Relaxed structures: BaSr4O5

One point defect at a time was put into BaSr4O5: O vacancy (site 1 of 3); O vacancy (site 2 of 3); O vacancy (site 3 of 3). The perfect cell has 30 atoms. Its lattice was held, and the atoms relaxed.

A neutral O vacancy (site 1 of 3) in BaSr4O5 (Immm), 30-atom cell, spin-polarized, relaxed in PBEsol (VASP):
{"group": "C2/m", "cell": {"a": 6.377, "b": 18.461, "c": 9.007, "beta": 90.2}, "sites": [["Ba", "2c", 0, 0, 0.5], ["Ba", "4i", 0.1585, 0.5, 0.1694], ["O", "4g", 0, 0.1982, 0], ["O", "4g", 0, 0.3926, 0], ["O", "4i", 0.1622, 0.5, 0.6664], ["O", "8j", 0.1658, 0.301, 0.6662], ["O", "8j", 0.1663, 0.108, 0.6671], ["Sr", "4h", 0, 0.2026, 0.5], ["Sr", "4h", 0, 0.3972, 0.5], ["Sr", "8j", 0.1699, 0.2989, 0.166], ["Sr", "8j", 0.1718, 0.107, 0.1734]]}

A neutral O vacancy (site 2 of 3) in BaSr4O5 (Immm), 30-atom cell, spin-polarized, relaxed in PBEsol (VASP):
29
Lattice="3.6726 5.213 0 7.3451 -5.213 0 -1.8363 -2.6065 -9.2306" pbc="T T T"
O 1.836 2.606 -9.221
Sr -0.011 -2.726 -7.349
Sr 3.673 -2.606 -7.341
Sr 7.357 -2.487 -7.349
O 3.68 -5.203 -7.225
O 3.666 -0.01 -7.225
O 1.834 -2.61 -5.561
O 5.511 -2.603 -5.561
O 1.836 2.606 -5.575
Sr 5.509 0 -5.488
Sr 5.446 -5.193 -5.433
Sr 1.9 -0.02 -5.433
Sr 3.673 -2.606 -3.719
Sr 7.344 -2.628 -3.749
O 0 0 -3.661
O 3.669 -0.001 -3.664
O 7.349 0.001 -3.664
Sr 3.673 2.628 -3.749
O 5.514 -2.608 -1.989
O 1.836 2.606 -1.989
O 5.504 2.608 -1.989
Sr 1.837 0.012 -1.88
Sr 5.509 0 -1.902
Sr 9.18 -0.012 -1.88
Ba 7.31 -2.592 -0.077
Ba 3.707 2.592 -0.077
Ba 3.673 -2.606 -0.012
O 3.666 0.001 -0.004
O 7.351 -0.001 -0.004

A neutral O vacancy (site 3 of 3) in BaSr4O5 (Immm), 30-atom cell, spin-polarized, relaxed in PBEsol (VASP):
29
Lattice="3.6726 5.213 0 7.3451 -5.213 0 -1.8363 -2.6065 -9.2306" pbc="T T T"
Ba 5.514 -5.192 -9.209
Ba 5.504 -0.021 -9.209
Sr 3.61 -2.59 -7.396
Sr 7.407 -2.623 -7.396
O 3.673 -5.213 -7.253
Sr 0 -2.606 -7.344
O 0.005 -0.016 -7.253
O 3.668 0.016 -7.253
O 1.827 -2.593 -5.571
O 1.846 2.593 -5.571
Sr 5.498 -5.308 -5.498
Sr 1.836 0 -5.502
Sr 5.52 0.095 -5.498
Sr 3.629 -2.59 -3.667
Sr 7.389 -2.623 -3.667
O 0.008 -0.012 -3.653
O 3.665 0.012 -3.653
O 7.345 0 -3.657
Sr 3.673 2.606 -3.717
O 5.509 -2.606 -1.978
O 1.846 2.607 -1.98
O 5.499 2.606 -1.98
Sr 1.836 0 -1.885
Sr 5.508 -0.02 -1.908
Sr 9.182 0.02 -1.908
O 7.345 -5.209 -0.001
O 3.673 -0.004 -0.001
O 7.345 0 -0.031
Ba 3.673 2.606 -0.016
